Relaxed structures from a DFT study of interstitial B in Si2ON2 (Cmc21)

They can include metastable forms and reference structures, such as a clean host or a free molecule. Learned potentials proposed many of the starting structures, and made any amorphous part.

A periodic cell (BN32O16Si32, charge +3), relaxed in r2SCAN:
81
Lattice="8.8846 -5.5009 0 -8.8846 -5.5009 0 0 -5.5009 -9.712" pbc="T T T"
Si 1.512 -10.185 -9.704
Si -7.182 -10.113 -9.667
Si 2.764 -7.449 -9.698
O -4.519 -12.886 -9.399
O 4.515 -12.539 -9.45
O -0.061 -10.092 -9.406
O -0.011 -15.035 -9.258
N 7.006 -11.669 -8.951
N -2.232 -11.594 -8.978
N -2.442 -8.895 -8.952
N 2.591 -14.389 -8.914
N -2.17 -14.291 -8.854
N 2.076 -11.657 -8.946
N -6.952 -11.631 -8.934
N 2.283 -8.888 -8.913
B -0.704 -13.952 -8.528
O -0.326 -12.905 -7.757
Si -1.779 -11.891 -7.367
Si 2.034 -11.778 -7.3
O 4.395 -9.483 -7.278
Si -2.783 -9.092 -7.286
Si 2.814 -9.026 -7.302
Si -5.91 -9.111 -7.237
Si 5.947 -9.098 -7.193
Si -1.543 -6.329 -7.249
Si 1.597 -6.297 -7.239
O -4.347 -9.457 -7.009
O 0.027 -6.608 -7.007
N -1.811 -10.379 -6.567
N -6.91 -10.289 -6.502
N 1.954 -10.321 -6.494
N 6.931 -10.308 -6.517
N -6.297 -7.588 -6.467
N -2.457 -7.581 -6.523
N 6.227 -7.563 -6.493
N 2.532 -7.545 -6.502
Si -1.536 -10.204 -4.858
Si 1.587 -10.175 -4.8
Si -5.966 -7.424 -4.76
Si -2.834 -7.433 -4.849
Si 2.849 -7.395 -4.809
Si 5.951 -7.411 -4.796
Si -1.57 -4.659 -4.825
Si 1.562 -4.646 -4.825
O 0.02 -9.858 -4.581
O -4.397 -7.085 -4.569
O -0.008 -4.27 -4.63
O 4.405 -7.043 -4.504
N -1.925 -11.705 -4.106
N 1.967 -11.677 -4.057
N -2.495 -8.968 -4.124
N -6.369 -8.935 -4.063
N 2.508 -8.926 -4.084
N 6.326 -8.946 -4.103
N -1.892 -6.195 -4.108
N 1.881 -6.174 -4.084
Si -2.899 -9.089 -2.464
Si 2.867 -9.062 -2.414
Si 7.319 -6.356 -2.442
Si -7.324 -6.316 -2.393
Si -1.562 -6.332 -2.433
Si 1.544 -6.324 -2.406
Si -2.902 -3.589 -2.426
Si 2.86 -3.588 -2.392
O -0.005 -12.133 -2.134
O -4.449 -9.43 -2.139
O 4.42 -9.421 -2.119
O -0.013 -6.694 -2.097
N -1.932 -10.311 -1.676
N -6.4 -7.559 -1.656
N -2.539 -7.574 -1.694
N 2.512 -7.55 -1.66
N 6.388 -7.574 -1.681
N -1.952 -4.82 -1.696
N 1.89 -10.276 -1.631
N 1.905 -4.811 -1.648
Si -2.979 -7.359 -0.075
Si 2.971 -7.404 -0.028
Si -1.633 -4.672 -0.028
Si 7.296 -4.736 -0.046
Si -2.823 -1.922 -0.01

A periodic cell (BN32O16Si32, charge +1), relaxed in r2SCAN:
81
Lattice="8.8846 -5.5009 0 -8.8846 -5.5009 0 0 -5.5009 -9.712" pbc="T T T"
Si -2.712 -13.003 -9.704
Si 2.834 -7.582 -9.666
O 4.428 -12.458 -9.564
O 0.269 -15.753 -9.478
O -0.203 -10.128 -9.472
O 4.511 -8.066 -9.187
N -1.726 -14.196 -9.006
N 1.932 -11.645 -8.952
N 6.9 -11.536 -8.958
N -2.534 -8.802 -8.953
N 2.583 -14.383 -8.949
N -6.484 -11.644 -8.889
N -2.352 -11.556 -8.903
N 1.956 -8.834 -8.948
B 4.747 -9.056 -8.055
O 3.828 -9.733 -7.448
Si 6.532 -8.973 -7.396
O -0.129 -12.221 -7.306
Si 1.441 -11.858 -7.312
Si -1.664 -11.714 -7.305
Si 2.316 -9.105 -7.299
Si -5.993 -9.016 -7.263
Si -2.852 -8.962 -7.27
O 0.101 -6.655 -7.288
Si -1.479 -6.277 -7.324
Si 1.68 -6.282 -7.309
O -4.418 -9.259 -6.955
N -2.422 -13.008 -6.495
N 2.4 -13.04 -6.514
N -6.892 -10.296 -6.516
N 1.55 -10.344 -6.472
N -1.916 -10.215 -6.517
N 2.427 -7.605 -6.504
N -2.419 -7.473 -6.524
N -1.706 -4.765 -6.513
Si 2.857 -7.451 -4.851
Si -6.022 -7.399 -4.861
Si 6.026 -7.393 -4.855
Si -2.876 -7.344 -4.871
Si 1.462 -10.19 -4.77
Si -1.608 -10.11 -4.821
Si 1.62 -4.664 -4.837
Si -1.497 -4.623 -4.818
O 4.434 -7.12 -4.655
O -4.455 -7.012 -4.693
O 0.067 -4.314 -4.511
O -0.067 -9.802 -4.399
N 1.929 -11.697 -4.077
N -1.967 -11.632 -4.092
N 2.474 -8.956 -4.11
N -6.317 -8.929 -4.095
N -2.552 -8.864 -4.105
N 6.439 -8.881 -4.103
N 1.94 -6.195 -4.102
N -1.957 -6.121 -4.098
Si -2.874 -9.07 -2.432
Si 2.88 -9.04 -2.446
Si -7.233 -6.347 -2.397
Si -1.642 -6.274 -2.427
Si 1.506 -6.334 -2.443
Si 7.386 -6.282 -2.444
Si 2.908 -3.626 -2.425
Si -2.854 -3.479 -2.445
O 0.069 -12.148 -2.158
O 4.459 -9.234 -2.209
O -0.075 -6.632 -2.174
O 4.467 -4.018 -2.147
N 2.11 -10.358 -1.676
N -1.815 -10.235 -1.704
N 2.419 -7.565 -1.67
N -2.623 -7.511 -1.681
N 6.443 -7.492 -1.671
N -2.041 -4.777 -1.682
N 1.876 -4.806 -1.689
N -6.259 -7.589 -1.643
Si -1.301 -10.163 -0.067
Si 2.867 -7.36 -0.016
Si 6.004 -7.291 -0.019
Si -7.03 -4.723 -0.004
Si 1.371 -4.726 -0.049
Si -1.79 -4.637 -0.008

A periodic cell (BN32O16Si32, charge -1), relaxed in r2SCAN:
81
Lattice="8.8846 -5.5009 0 -8.8846 -5.5009 0 0 -5.5009 -9.712" pbc="T T T"
O -0.009 -15.331 -9.519
O -4.483 -12.63 -9.53
O 4.473 -12.635 -9.531
O -0.007 -9.932 -9.501
N -2.505 -14.423 -8.979
N 2.486 -14.412 -8.98
N -6.952 -11.66 -8.977
N -2.054 -11.66 -8.988
N 6.942 -11.669 -8.975
N 2.049 -11.648 -8.992
N -2.447 -8.911 -8.981
N 2.432 -8.9 -8.983
Si -1.725 -11.883 -7.291
Si 1.713 -11.871 -7.297
Si -5.968 -9.079 -7.311
Si -2.867 -9.081 -7.323
Si 2.851 -9.074 -7.324
Si 5.951 -9.089 -7.31
Si -1.586 -6.314 -7.294
Si 1.575 -6.306 -7.296
O -4.415 -9.535 -7.158
O 4.397 -9.539 -7.158
O -0.005 -6.646 -7.05
B -0.004 -12.65 -6.771
N -6.95 -10.291 -6.55
N -1.962 -10.311 -6.558
N 1.94 -10.3 -6.56
N -2.536 -7.561 -6.554
N 2.528 -7.551 -6.558
N -6.069 -7.53 -6.579
N 6.056 -7.542 -6.574
N 6.932 -10.3 -6.548
O 0.012 -13.648 -5.966
Si -1.586 -10.192 -4.898
Si 1.568 -10.183 -4.899
Si -5.964 -7.426 -4.878
Si -2.869 -7.425 -4.864
Si 2.853 -7.415 -4.867
Si 5.947 -7.434 -4.874
Si -1.555 -4.647 -4.876
Si 1.532 -4.633 -4.88
O -0.01 -9.896 -4.636
O -4.416 -7.125 -4.493
O 4.401 -7.123 -4.49
O -0.012 -4.564 -4.399
N -1.993 -11.687 -4.141
N 1.983 -11.676 -4.142
N -6.401 -8.918 -4.13
N -2.479 -8.94 -4.126
N 2.458 -8.929 -4.127
N 6.38 -8.928 -4.128
N -1.975 -6.175 -4.131
N 1.96 -6.165 -4.135
Si -2.878 -9.077 -2.462
Si 2.859 -9.069 -2.463
Si -7.312 -6.316 -2.481
Si -1.577 -6.326 -2.472
Si 1.562 -6.316 -2.476
Si 7.298 -6.324 -2.479
Si -2.87 -3.578 -2.459
Si 2.852 -3.571 -2.463
O -0.006 -12.122 -2.257
O -4.456 -9.388 -2.217
O 4.435 -9.388 -2.217
O -0.006 -6.664 -2.212
N -1.968 -10.326 -1.698
N 1.947 -10.317 -1.7
N -6.423 -7.565 -1.706
N -2.498 -7.574 -1.705
N 2.487 -7.562 -1.709
N 6.413 -7.575 -1.703
N -1.958 -4.823 -1.703
N 1.937 -4.812 -1.706
Si -2.905 -7.424 -0.041
Si 2.892 -7.416 -0.045
Si -7.317 -4.65 -0.027
Si -1.59 -4.692 -0.027
Si 1.577 -4.683 -0.029
Si 7.301 -4.659 -0.026
Si -2.835 -1.921 -0.033
Si 2.824 -1.913 -0.036

A periodic cell (BN32O16Si32, charge -3), relaxed in r2SCAN:
81
Lattice="8.8846 -5.5009 0 -8.8846 -5.5009 0 0 -5.5009 -9.712" pbc="T T T"
Si 1.59 -10.324 -9.658
Si 7.326 -10.081 -9.709
O -4.482 -12.546 -9.593
Si -7.272 -10.288 -9.616
O 4.414 -12.517 -9.543
O 0.018 -9.889 -9.485
N 6.929 -11.672 -9.092
N -2.694 -14.409 -9
N 1.79 -11.915 -9.021
N -1.995 -11.643 -8.967
N -6.097 -9.092 -9.007
N 2.581 -9.094 -8.964
N -2.5 -8.891 -9.004
N 1.975 -6.369 -8.968
B 0.019 -15.24 -8.721
O 0.18 -13.927 -8.085
Si 1.063 -12.664 -7.602
Si -1.234 -5.971 -7.529
Si -1.674 -11.723 -7.271
Si -5.917 -9.164 -7.295
Si 5.977 -9.019 -7.304
Si -2.793 -8.888 -7.296
Si 1.627 -6.412 -7.299
Si 2.863 -9.21 -7.236
O 4.458 -9.427 -6.978
O -4.349 -9.255 -6.961
O -0.119 -11.855 -6.863
O 0.084 -6.77 -6.902
N 2.336 -13.237 -6.563
N -2.599 -12.977 -6.553
N -2.394 -7.383 -6.631
N -6.755 -10.452 -6.524
N 1.983 -10.383 -6.524
N -1.989 -10.204 -6.543
N 6.932 -10.214 -6.535
N 2.565 -7.634 -6.539
Si -2.862 -7.331 -4.997
Si 1.569 -10.256 -4.948
Si -1.572 -10.102 -4.884
Si -6.072 -7.455 -4.941
Si 2.861 -7.524 -4.864
Si 5.998 -7.384 -4.867
Si 1.634 -4.75 -4.896
Si -1.554 -4.636 -4.904
O -4.479 -7.108 -4.774
O 0.05 -4.409 -4.693
O 0.001 -9.872 -4.592
O 4.424 -7.166 -4.544
N -2.484 -8.83 -4.155
N 1.909 -11.759 -4.107
N -2.001 -11.612 -4.131
N -6.376 -8.988 -4.123
N 2.471 -9.014 -4.092
N 6.469 -8.871 -4.114
N 1.956 -6.255 -4.103
N -1.996 -6.111 -4.117
Si -2.866 -9.023 -2.488
Si -1.583 -6.298 -2.466
Si 7.271 -6.266 -2.454
Si -2.856 -3.553 -2.465
Si 2.859 -9.191 -2.443
Si -7.335 -6.389 -2.436
Si 1.586 -6.411 -2.433
Si 2.849 -3.649 -2.45
O 4.467 -9.453 -2.251
O -0.048 -12.16 -2.223
O -4.44 -9.372 -2.24
O -0.013 -6.662 -2.234
N -1.965 -10.258 -1.732
N -6.471 -7.681 -1.679
N 2.488 -7.68 -1.697
N -2.509 -7.522 -1.7
N 6.337 -7.534 -1.73
N 1.992 -4.926 -1.651
N -1.912 -4.78 -1.695
N 1.993 -10.435 -1.642
Si 2.887 -7.538 -0.027
Si -2.911 -7.397 -0.027
Si -1.572 -4.644 -0.012
Si 2.871 -2.072 -0.021
Si -2.9 -1.884 -0.048

A periodic cell (BN32O16Si32, charge -2, atomic moments summing to 0.4 μB), relaxed in r2SCAN:
81
Lattice="8.8846 -5.5009 0 -8.8846 -5.5009 0 0 -5.5009 -9.712" pbc="T T T"
Si -2.939 -12.9 -9.705
Si -1.566 -10.17 -9.689
O -4.503 -12.502 -9.563
O 4.483 -12.474 -9.572
Si 7.325 -10.017 -9.641
O 0.023 -9.901 -9.473
B 0.134 -14.761 -9.119
N -6.965 -11.781 -9.011
N 1.903 -11.83 -9.049
N 6.964 -11.64 -8.975
N -5.978 -9.057 -9.033
N 2.552 -9.037 -8.997
N -2.485 -8.897 -8.952
N 6.116 -8.924 -8.96
N -1.992 -11.667 -8.928
O 0.306 -13.708 -8.208
Si 1.214 -12.383 -7.531
Si -5.938 -9.156 -7.323
Si 2.806 -9.23 -7.286
Si 5.916 -9.062 -7.275
Si -2.854 -9.02 -7.27
Si 1.577 -6.393 -7.343
Si -1.555 -6.265 -7.314
Si -1.661 -11.799 -7.24
O -0.001 -6.634 -7.021
O 4.389 -9.454 -6.931
O -4.39 -9.357 -6.907
O -0.134 -11.925 -6.744
N 2.407 -13.208 -6.575
N 1.907 -10.474 -6.622
N -6.837 -10.427 -6.574
N 2.456 -7.663 -6.578
N -2.597 -13.045 -6.523
N -2.012 -10.278 -6.506
N 6.911 -10.279 -6.54
N -2.474 -7.512 -6.536
Si 1.549 -10.289 -4.99
Si -1.577 -10.152 -4.856
Si -6.061 -7.485 -4.935
Si 2.836 -7.527 -4.91
Si -2.889 -7.398 -4.871
Si 1.612 -4.755 -4.919
Si -1.561 -4.659 -4.884
Si 5.989 -7.411 -4.84
O -4.481 -7.134 -4.686
O 0.033 -4.415 -4.693
O -0.001 -9.877 -4.617
O 4.403 -7.173 -4.599
N 2.488 -9.042 -4.168
N 1.904 -11.774 -4.149
N -2.005 -11.645 -4.086
N -6.375 -9.01 -4.144
N -2.473 -8.888 -4.093
N 6.466 -8.898 -4.098
N 1.934 -6.266 -4.141
N -1.989 -6.146 -4.095
Si 2.9 -9.165 -2.507
Si -7.298 -6.378 -2.467
Si 1.587 -6.412 -2.46
Si 2.86 -3.647 -2.469
Si -2.86 -9.068 -2.421
Si -1.578 -6.328 -2.428
Si 7.309 -6.282 -2.416
Si -2.819 -3.566 -2.435
O 4.495 -9.414 -2.273
O -0.003 -12.123 -2.213
O -4.438 -9.409 -2.226
O -0.005 -6.682 -2.236
N 2.068 -10.424 -1.712
N -6.438 -7.665 -1.71
N 2.53 -7.658 -1.736
N 6.431 -7.567 -1.675
N -2.516 -7.548 -1.663
N 1.967 -4.906 -1.701
N -1.92 -4.814 -1.658
N -1.954 -10.297 -1.649
Si 2.951 -7.497 -0.06
Si 1.6 -4.784 -0.007
Si -7.182 -4.667 -0.007
Si 2.845 -2.004 -0.039
Si -2.836 -1.869 -0.012

A periodic cell (BN32O16Si32, atomic moments summing to 0.7 μB), relaxed in r2SCAN:
81
Lattice="8.8846 -5.5009 0 -8.8846 -5.5009 0 0 -5.5009 -9.712" pbc="T T T"
O -0.007 -15.322 -9.505
O -4.482 -12.623 -9.513
O 4.468 -12.621 -9.514
O -0.008 -9.927 -9.479
N -2.513 -14.425 -8.976
N 2.498 -14.425 -8.977
N -6.959 -11.668 -8.975
N -2.045 -11.665 -8.995
N 2.028 -11.664 -8.994
N 6.944 -11.669 -8.976
N -2.461 -8.911 -8.981
N 2.445 -8.911 -8.982
Si -1.792 -11.831 -7.314
Si 1.777 -11.83 -7.314
Si -5.968 -9.092 -7.311
Si -2.865 -9.059 -7.32
Si 2.849 -9.058 -7.321
Si 5.952 -9.094 -7.311
Si -1.581 -6.308 -7.298
Si 1.567 -6.308 -7.297
O -4.411 -9.509 -7.119
O 4.395 -9.511 -7.123
O -0.007 -6.648 -7.047
B -0.009 -12.601 -6.822
N -1.956 -10.303 -6.556
N 1.941 -10.302 -6.556
N -2.526 -7.552 -6.552
N 2.512 -7.552 -6.551
N -6.121 -7.533 -6.579
N 6.107 -7.535 -6.578
N -6.943 -10.297 -6.545
N 6.928 -10.298 -6.544
O -0.002 -13.575 -6.044
Si -1.584 -10.187 -4.882
Si 1.57 -10.187 -4.882
Si -5.969 -7.434 -4.867
Si -2.867 -7.427 -4.864
Si 2.853 -7.426 -4.863
Si 5.954 -7.435 -4.867
Si -1.567 -4.674 -4.869
Si 1.552 -4.673 -4.87
O -0.007 -9.888 -4.647
O -4.42 -7.119 -4.521
O 4.406 -7.117 -4.522
O -0.008 -4.508 -4.495
N -1.982 -11.69 -4.141
N 1.967 -11.69 -4.14
N -6.4 -8.933 -4.131
N -2.486 -8.941 -4.126
N 2.472 -8.94 -4.127
N 6.384 -8.934 -4.131
N -1.967 -6.185 -4.122
N 1.951 -6.184 -4.121
Si -2.881 -9.086 -2.459
Si 2.866 -9.085 -2.46
Si -7.316 -6.328 -2.47
Si -1.576 -6.333 -2.46
Si 1.56 -6.333 -2.459
Si 7.301 -6.328 -2.471
Si -2.869 -3.582 -2.459
Si 2.853 -3.581 -2.459
O -0.008 -12.133 -2.243
O -4.456 -9.402 -2.216
O 4.44 -9.402 -2.216
O -0.008 -6.677 -2.2
N -1.96 -10.326 -1.698
N 1.946 -10.325 -1.698
N -6.417 -7.575 -1.704
N -2.507 -7.577 -1.706
N 2.492 -7.576 -1.705
N 6.402 -7.576 -1.705
N -1.948 -4.823 -1.701
N 1.932 -4.822 -1.702
Si -2.913 -7.436 -0.049
Si 2.898 -7.434 -0.048
Si -7.32 -4.659 -0.026
Si -1.586 -4.677 -0.031
Si 1.569 -4.677 -0.032
Si 7.305 -4.659 -0.026
Si -2.841 -1.915 -0.035
Si 2.826 -1.914 -0.034

A periodic cell (BN32O16Si32, charge +2, atomic moments summing to 0.6 μB), relaxed in r2SCAN:
81
Lattice="8.8846 -5.5009 0 -8.8846 -5.5009 0 0 -5.5009 -9.712" pbc="T T T"
Si 2.851 -12.886 -9.702
Si -7.163 -10.184 -9.704
Si 1.536 -10.167 -9.707
Si 2.866 -7.461 -9.706
O 4.425 -12.577 -9.451
O -0.027 -9.819 -9.46
O -0.043 -15.271 -9.415
O -4.412 -12.769 -9.403
N -2.55 -8.969 -8.951
N -2.127 -14.371 -8.893
N 2.473 -14.398 -8.925
N -6.901 -11.674 -8.945
N -1.919 -11.683 -8.938
N 1.906 -11.674 -8.939
N 6.918 -11.747 -8.947
N 2.446 -8.93 -8.944
B -0.643 -14.177 -8.716
Si 1.584 -11.799 -7.252
Si -2.906 -9.085 -7.269
Si 2.885 -9.076 -7.295
Si -1.56 -6.375 -7.257
Si 1.598 -6.336 -7.259
Si -1.569 -11.787 -7.241
O 4.494 -9.425 -7.243
Si -6.034 -9.06 -7.241
Si 6.052 -9.082 -7.197
O 0.018 -6.686 -7.085
O 0.002 -12.069 -6.96
O -4.471 -9.412 -7.021
N -2.483 -13.067 -6.516
N 2.486 -13.055 -6.504
N -6.977 -10.308 -6.521
N -1.976 -10.304 -6.507
N 2.002 -10.307 -6.499
N 6.994 -10.331 -6.527
N -2.518 -7.574 -6.521
N 2.549 -7.564 -6.526
Si -1.565 -10.166 -4.845
Si 1.577 -10.154 -4.84
Si -6.023 -7.406 -4.83
Si -2.887 -7.425 -4.846
Si 2.88 -7.411 -4.84
Si 6.014 -7.424 -4.836
Si -1.555 -4.685 -4.826
Si 1.57 -4.662 -4.834
O 0.001 -9.822 -4.615
O -4.448 -7.08 -4.585
O 4.452 -7.084 -4.591
O 0.001 -4.333 -4.569
N -1.915 -11.7 -4.111
N 1.929 -11.669 -4.078
N 6.361 -8.956 -4.108
N -6.384 -8.924 -4.087
N -2.517 -8.94 -4.095
N 2.5 -8.916 -4.085
N -1.933 -6.201 -4.099
N 1.942 -6.177 -4.095
Si 7.306 -6.391 -2.453
Si -2.911 -9.081 -2.447
Si 2.864 -9.057 -2.423
Si -7.323 -6.326 -2.415
Si -1.557 -6.343 -2.432
Si 1.568 -6.322 -2.423
Si -2.898 -3.618 -2.434
Si 2.851 -3.576 -2.416
O 4.42 -9.433 -2.153
O 0.002 -6.678 -2.155
O -0.011 -12.134 -2.119
O -4.461 -9.402 -2.136
N -2 -10.363 -1.702
N 1.916 -10.298 -1.659
N -6.378 -7.553 -1.66
N -2.484 -7.596 -1.661
N 2.495 -7.558 -1.657
N 6.371 -7.606 -1.677
N -1.967 -4.85 -1.667
N 1.92 -4.811 -1.663
Si 7.216 -4.859 -0.087
Si -2.851 -7.351 -0.024
Si -1.581 -4.66 -0.004
Si -2.921 -1.987 -0.012

A periodic cell (BN32O16Si32, charge +3), relaxed in r2SCAN:
81
Lattice="8.8846 -5.5009 0 -8.8846 -5.5009 0 0 -5.5009 -9.712" pbc="T T T"
O -0.102 -15.273 -9.416
O 4.446 -12.638 -9.411
O 0.112 -9.773 -9.415
O -4.438 -12.913 -9.32
N 2.77 -8.998 -9.012
N 6.122 -8.995 -9.011
N 2.454 -14.438 -8.945
N -6.998 -11.662 -8.946
N -1.879 -11.658 -8.946
N 1.985 -11.695 -8.949
N 6.904 -11.69 -8.948
N -2.442 -8.931 -8.944
B 4.453 -8.82 -8.825
O 4.448 -9.183 -7.407
Si 1.611 -11.864 -7.279
Si -6.003 -9.082 -7.28
Si -2.872 -9.079 -7.28
Si -1.603 -6.359 -7.279
Si 1.526 -6.278 -7.25
Si -1.517 -11.775 -7.25
Si 2.72 -9.042 -7.21
Si 6.173 -9.038 -7.207
O -4.437 -9.455 -7.095
O 0.037 -12.147 -7.036
O -0.03 -6.643 -7.036
N 2.545 -13.069 -6.518
N -2.439 -13.043 -6.52
N -6.947 -10.3 -6.515
N -1.925 -10.296 -6.514
N 1.969 -10.337 -6.507
N 6.926 -10.332 -6.506
N -2.537 -7.564 -6.518
N 2.445 -7.548 -6.521
Si 1.559 -10.166 -4.816
Si -1.572 -10.148 -4.838
Si -5.996 -7.406 -4.84
Si -2.88 -7.403 -4.839
Si 2.865 -7.408 -4.832
Si 6.027 -7.404 -4.83
Si -1.548 -4.662 -4.814
Si 1.584 -4.65 -4.838
O 4.446 -7.089 -4.692
O -0.001 -9.809 -4.601
O -4.438 -7.042 -4.562
O 0.013 -4.307 -4.602
N -1.938 -11.669 -4.099
N 1.919 -11.684 -4.098
N -6.35 -8.925 -4.093
N -2.521 -8.921 -4.093
N 2.526 -8.935 -4.102
N 6.371 -8.931 -4.101
N -1.911 -6.178 -4.097
N 1.943 -6.173 -4.1
Si -2.874 -9.063 -2.436
Si 2.887 -9.098 -2.417
Si -7.367 -6.303 -2.44
Si -1.509 -6.3 -2.44
Si 1.606 -6.348 -2.432
Si 7.287 -6.344 -2.431
Si -2.877 -3.593 -2.417
Si 2.883 -3.566 -2.436
O -4.437 -3.981 -2.155
O -0.031 -12.162 -2.143
O -4.437 -9.318 -2.069
O 0.038 -6.662 -2.141
N -1.978 -10.323 -1.684
N 1.885 -10.301 -1.665
N 2.54 -7.576 -1.676
N 6.351 -7.572 -1.675
N -6.407 -7.541 -1.679
N -2.472 -7.536 -1.679
N -1.875 -4.795 -1.664
N 1.987 -4.827 -1.684
Si 2.887 -7.457 -0.001
Si -2.735 -7.342 -0.046
Si 1.627 -4.747 -0.039
Si 7.267 -4.743 -0.038
Si -7.398 -4.615 -0.002
Si -1.476 -4.611 -0.002
Si -2.881 -1.952 0
Si 2.742 -1.847 -0.046

A periodic cell (BN32O16Si32, charge +3), relaxed in r2SCAN:
81
Lattice="8.8846 -5.5009 0 -8.8846 -5.5009 0 0 -5.5009 -9.712" pbc="T T T"
Si -7.251 -10.221 -9.667
Si 7.252 -10.222 -9.667
O -4.362 -12.609 -9.455
O 4.365 -12.614 -9.452
O 0.002 -9.727 -9.505
N -2.406 -14.391 -8.971
N 2.407 -14.39 -8.971
N -6.816 -11.723 -8.971
N -1.879 -11.654 -8.973
N 1.883 -11.653 -8.974
N 6.818 -11.723 -8.972
N -2.576 -8.955 -8.96
N 2.58 -8.953 -8.959
O 0.002 -15.557 -8.854
Si -1.558 -11.782 -7.293
Si 1.561 -11.781 -7.293
Si -2.99 -9.147 -7.297
Si 2.993 -9.148 -7.296
Si -6.099 -8.995 -7.319
Si 6.101 -8.996 -7.319
Si -1.724 -6.449 -7.343
Si 1.726 -6.449 -7.342
B 0.001 -4.886 -7.346
O 0.001 -6.421 -7.21
O 0.002 -12.101 -6.99
O -4.585 -9.499 -7.031
O 4.587 -9.5 -7.03
N -1.531 -4.737 -6.673
N 1.534 -4.737 -6.673
N -2.468 -13.04 -6.528
N 2.471 -13.039 -6.527
N -2.012 -10.312 -6.522
N 2.013 -10.312 -6.522
N -2.583 -7.604 -6.521
N 2.585 -7.605 -6.52
Si -1.572 -10.176 -4.859
Si 1.574 -10.175 -4.858
Si -6.014 -7.397 -4.851
Si 6.017 -7.397 -4.852
Si -2.888 -7.441 -4.815
Si 2.891 -7.442 -4.815
Si -1.533 -4.644 -4.803
Si 1.535 -4.644 -4.804
O 0.001 -9.834 -4.683
O -4.444 -7.072 -4.598
O 4.448 -7.073 -4.599
O 0.001 -4.255 -4.503
N -6.322 -8.956 -4.151
N -1.92 -6.176 -4.158
N 1.925 -6.176 -4.158
N -1.924 -11.684 -4.084
N 1.926 -11.683 -4.084
N 6.324 -8.956 -4.15
N -2.478 -8.936 -4.085
N 2.48 -8.936 -4.085
Si -1.564 -6.307 -2.452
Si 1.567 -6.306 -2.453
Si -2.939 -3.603 -2.45
Si 2.941 -3.602 -2.451
Si -2.811 -9.087 -2.411
Si 2.813 -9.087 -2.41
Si -7.331 -6.369 -2.417
Si 7.333 -6.37 -2.417
O -4.379 -9.448 -2.161
O 4.38 -9.45 -2.161
O 0.002 -6.621 -2.219
O 0 -1.258 -2.14
N -6.319 -7.576 -1.704
N -2.464 -7.56 -1.699
N 2.468 -7.559 -1.699
N 6.32 -7.577 -1.704
N -1.963 -4.807 -1.7
N 1.966 -4.806 -1.7
N -1.816 -10.315 -1.634
N 1.817 -10.314 -1.635
Si -2.794 -7.378 -0.034
Si 2.796 -7.378 -0.034
Si -1.561 -4.634 -0.027
Si 1.565 -4.632 -0.027
Si -2.981 -1.976 -0.048
Si 2.983 -1.974 -0.048

A periodic cell (BN32O16Si32, charge +2, atomic moments summing to 0.6 μB), relaxed in r2SCAN:
81
Lattice="8.8846 -5.5009 0 -8.8846 -5.5009 0 0 -5.5009 -9.712" pbc="T T T"
Si -7.317 -10.155 -9.698
Si 7.311 -10.165 -9.689
Si -2.877 -7.436 -9.686
Si 2.856 -7.416 -9.695
O -0.007 -15.323 -9.476
O -4.455 -12.584 -9.505
O 4.451 -12.578 -9.471
O -0.004 -9.845 -9.483
N -2.533 -14.443 -8.977
N 2.51 -14.423 -8.97
N -6.952 -11.67 -8.961
N -1.953 -11.692 -8.976
N 1.957 -11.669 -8.965
N 6.975 -11.701 -8.977
N -2.507 -8.952 -8.976
N 2.494 -8.924 -8.954
Si -1.565 -11.865 -7.326
Si 1.578 -11.837 -7.307
Si -6.007 -9.074 -7.298
Si -2.879 -9.082 -7.316
Si 2.876 -9.063 -7.293
Si 6.002 -9.112 -7.305
Si -1.536 -6.342 -7.299
Si 1.587 -6.312 -7.283
O 0.004 -12.172 -7.085
O -4.437 -9.408 -7.029
O 4.436 -9.426 -7.015
O 0.025 -6.665 -7.022
N -2.506 -13.09 -6.552
N -1.938 -10.335 -6.561
N 6.95 -10.335 -6.551
N -2.452 -7.596 -6.552
N 2.525 -13.055 -6.541
N -6.938 -10.301 -6.537
N 1.92 -10.303 -6.547
N 2.531 -7.548 -6.536
Si -1.661 -10.159 -4.922
Si 1.71 -10.21 -4.878
Si -5.926 -7.455 -4.889
Si 5.961 -7.514 -4.909
Si -2.801 -7.415 -4.889
Si 2.853 -7.382 -4.863
Si -1.545 -4.685 -4.881
Si 1.572 -4.646 -4.868
O 0.001 -10.414 -4.553
O -4.363 -7.166 -4.629
O 4.444 -7.091 -4.57
O 0.005 -4.309 -4.617
B -0.3 -11.921 -4.174
N -1.89 -11.752 -4.135
N 2.182 -11.645 -4.086
N 6.378 -8.964 -4.118
N -6.38 -8.916 -4.108
N -2.411 -8.927 -4.096
N 2.408 -8.883 -4.099
N -1.892 -6.193 -4.119
N 1.948 -6.149 -4.104
O -0.011 -12.112 -2.717
Si -7.154 -6.305 -2.458
Si 2.841 -9.05 -2.428
Si -2.858 -9.05 -2.426
Si -1.548 -6.331 -2.438
Si 1.578 -6.312 -2.431
Si 7.178 -6.326 -2.366
Si -2.891 -3.625 -2.447
Si 2.87 -3.587 -2.439
O -4.427 -9.383 -2.228
O 4.413 -9.41 -2.234
O 0.015 -6.656 -2.177
N -1.946 -10.322 -1.669
N 1.907 -10.31 -1.677
N -6.435 -7.59 -1.653
N -2.481 -7.567 -1.682
N 2.506 -7.552 -1.676
N 6.389 -7.608 -1.662
N -1.952 -4.831 -1.688
N 1.957 -4.812 -1.674
Si -2.886 -7.42 -0.016
Si 2.877 -7.406 -0.005
Si -1.569 -4.685 -0.018
Si 1.573 -4.664 -0.005
